Relaxed structures: Ba2YNbO6

Films of Ba2YNbO6 with (110) faces were cut to different thicknesses. Each has the bulk's composition, and bare surfaces. The in-plane lattice was held at the bulk's, and all atoms relaxed.

The (110) surface of Ba2YNbO6 (Fm-3m), 6.0 Å film, relaxed in PBE (Quantum ESPRESSO):
20
Lattice="6.0214 0 0 0 8.5156 0 0 0 18.8544" pbc="T T F"
O 1.486 4.258 6.825
O 4.536 4.258 6.825
Nb 3.011 4.258 7.844
Y 3.011 0 7.915
O 3.011 2.205 8.021
O 3.011 6.31 8.021
Ba 0 2.366 8.056
Ba 0 6.15 8.056
O 1.397 0 9.211
O 4.624 0 9.211
O 1.613 4.258 9.644
O 4.408 4.258 9.644
Ba 3.011 1.892 10.798
O 0 2.052 10.833
O 0 6.463 10.833
Ba 3.011 6.624 10.798
Y 0 4.258 10.939
Nb 0 0 11.01
O 1.525 0 12.03
O 4.496 0 12.03

The (110) surface of Ba2YNbO6 (Fm-3m), 9.0 Å film, relaxed in PBE (Quantum ESPRESSO):
30
Lattice="6.0214 0 0 0 8.5156 0 0 0 21.8666" pbc="T T F"
O 1.487 4.258 6.632
O 4.534 4.258 6.632
Nb 3.011 4.258 7.672
O 3.011 2.168 7.876
Ba 0 2.463 7.901
Ba 0 6.052 7.901
O 3.011 6.348 7.876
Y 3.011 0 8.162
O 1.582 4.258 9.368
O 4.44 4.258 9.368
O 1.394 0 9.477
O 4.628 0 9.477
Nb 0 0 10.933
O 0 1.982 10.933
Ba 3.011 2.368 10.933
Y 0 4.258 10.933
Ba 3.011 6.147 10.933
O 0 6.533 10.933
O 1.394 0 12.39
O 4.628 0 12.39
O 1.582 4.258 12.498
O 4.44 4.258 12.498
Y 3.011 0 13.705
O 3.011 2.168 13.991
Ba 0 2.463 13.966
Ba 0 6.052 13.966
O 3.011 6.348 13.991
Nb 3.011 4.258 14.194
O 1.487 4.258 15.234
O 4.534 4.258 15.234

The (110) surface of Ba2YNbO6 (Fm-3m), 12.0 Å film, relaxed in PBE (Quantum ESPRESSO):
40
Lattice="6.0214 0 0 0 8.5156 0 0 0 24.8789" pbc="T T F"
O 1.489 4.258 6.708
O 4.532 4.258 6.708
Nb 3.011 4.258 7.742
O 3.011 2.189 7.954
Ba 0 2.444 7.989
Ba 0 6.072 7.989
O 3.011 6.327 7.954
Y 3.011 0 8.055
O 1.376 0 9.341
O 4.645 0 9.341
O 1.588 4.258 9.481
O 4.434 4.258 9.481
Ba 3.011 2.236 10.84
Ba 3.011 6.28 10.84
Nb 0 0 10.904
O 0 1.999 10.886
O 0 6.517 10.886
Y 0 4.258 11.014
O 1.443 0 12.217
O 4.578 0 12.217
O 1.567 4.258 12.662
O 4.454 4.258 12.662
Y 3.011 0 13.865
Ba 0 2.022 14.039
O 3.011 2.259 13.993
Nb 3.011 4.258 13.974
O 3.011 6.256 13.993
Ba 0 6.494 14.039
O 1.423 0 15.398
O 4.598 0 15.398
O 1.634 4.258 15.538
O 4.387 4.258 15.538
Y 0 4.258 16.824
Ba 3.011 1.814 16.889
O 0 2.069 16.925
O 0 6.446 16.925
Ba 3.011 6.702 16.889
Nb 0 0 17.137
O 1.521 0 18.171
O 4.5 0 18.171
